Orthorhombic Ti5Nb from first principles

The starting structure is that of Ti (P6/mmm), with 1/6 of the Ti replaced by Nb in one ordered arrangement.

How was it computed?
The geometry is from PBEsol (GPAW, 550 eV cutoff) under symmetry constraints. Values from the machine-learned potential PET-OMAD-S follow a separate relaxation.

Computing times, on virtual CPUs of a shared server
Method | k-points | One run
PBEsol (GPAW) | 13×8×5 | 2.6 min on 4 CPUs
PET-OMAD-S | n/a | under 1 s on 1 CPU
One run is the wall time to compute the 6-atom cell from scratch, at fixed geometry with those k-points, plus any analysis of its bands, orbitals and charges, which differs between methods.

A machine-learned potential finds that this structure, once disturbed, distorts and gains at least 6 meV per atom. The density of states is a broadened average over interpolated bands, and can be 20% or more from the value at the Fermi level itself. The k-mesh alone can make changes of about 3% in the density of states, so its trend here is hardly resolved.

Where are the atoms?
The crystal is orthorhombic (Pmm2). Its primitive cell in POSCAR format:
Ti5Nb
1.0
-2.7767 0 0
0 -4.5603 0
0 0 7.9049
Ti Nb
5 1
Direct
0 0 0.0038
0.5 0.5 0.8348
0 0.5 0.4961
0.5 0 0.3308
0.5 0.5 0.1685
0.5 0 0.666

What is known of its stability?
At 0 K, PET-OMAD-S finds it unstable, with imaginary vibration at the zone centre (down to 91i cm⁻¹). In PBEsol it is unstable against its elements.

What does the calculation predict?
Method | Formation energy (eV/atom) | Volume per atom (Å³) | Density of states at E_F (states/eV per atom)
PBEsol | 0.024 | 16.68 | 1.20
PET-OMAD-S | 0.015 | 16.69 | n/a

It has no band gap in PBEsol, and the states at the Fermi level are mainly Ti d.